Relaxed structures: PbSe2

In PbSe2, one Pb atom in 8 was replaced by Mg, W or Au. All runs used one cell of 24 atoms, in which the atoms and the lattice relaxed.

PbSe2 (I4/mcm), relaxed in PBEsol (VASP):
{"group": "I4/mcm", "cell": {"a": 6.375, "c": 7.738}, "sites": [["Pb", "4a", 0, 0, 0.25], ["Se", "8h", 0.1327, 0.3673, 0.5]]}

Mg substituting for Pb in PbSe2 (I4/mcm), 1 in 8, relaxed in PBEsol (VASP):
{"group": "I422", "cell": {"a": 8.926, "c": 15.407}, "sites": [["Mg", "2a", 0, 0, 0], ["Pb", "2b", 0, 0, 0.5], ["Pb", "4c", 0, 0.5, 0], ["Pb", "4d", 0, 0.5, 0.25], ["Pb", "4e", 0, 0, 0.2526], ["Se", "16k", 0.1139, 0.2505, 0.3764], ["Se", "16k", 0.1176, 0.2265, 0.8814]]}

W substituting for Pb in PbSe2 (I4/mcm), 1 in 8, relaxed in PBEsol (VASP):
24
Lattice="6.2999 6.3006 0.0054 -6.3028 6.3035 0.023 -0.0121 6.3192 7.598" pbc="T T T"
Se 0.923 2.337 0.011
Se -3.973 5.366 0.017
Pb -0.003 12.596 1.837
Pb -0.025 6.329 1.953
Pb 3.223 9.445 1.972
Pb -3.177 9.508 1.979
Se 2.272 7.191 3.842
Se -0.896 8.617 3.862
Se -5.472 10.332 3.873
Se 3.975 11.772 3.874
Se 0.583 10.623 4.118
Se -2.024 12.007 4.1
Se 1.965 13.235 4.108
Se -0.643 14.624 4.093
Pb -0.028 6.321 5.731
Pb -3.179 9.464 5.709
Pb 3.117 9.472 5.701
W -0.039 12.612 5.849
Se -0.71 10.575 7.317
Se 2.007 11.941 7.316
Se -2.072 13.298 7.309
Se 0.646 14.651 7.305
Se 3.94 13.54 7.602
Se -0.953 16.58 7.614

Au substituting for Pb in PbSe2 (I4/mcm), 1 in 8, relaxed in PBEsol (VASP):
24
Lattice="6.1244 6.5049 0.0428 -6.1244 6.5049 -0.0428 0.0524 6.5049 7.7806" pbc="T T T"
Se 0.842 8.922 0.038
Se -0.76 10.681 0.02
Se 0.819 2.234 0.051
Se 3.833 7.29 0.084
Pb -0.031 6.465 1.875
Pb -3.057 9.977 1.921
Pb 3.067 9.791 1.964
Pb 0.04 12.97 2.011
Se 2.301 7.29 3.844
Se -0.81 8.739 3.834
Se 0.769 4.176 3.866
Se 5.292 8.922 3.891
Se 0.766 10.528 3.925
Se -2.138 12.096 3.885
Se 3.761 12.181 4.044
Se 1.963 13.783 4.204
Pb 0.031 6.513 5.833
Pb -2.952 9.745 5.82
Pb 3.014 9.745 5.846
Au 0.031 13.542 5.833
Se -1.901 13.783 7.463
Se -3.699 12.181 7.623
Se -0.704 10.528 7.741
Se 2.2 12.096 7.781
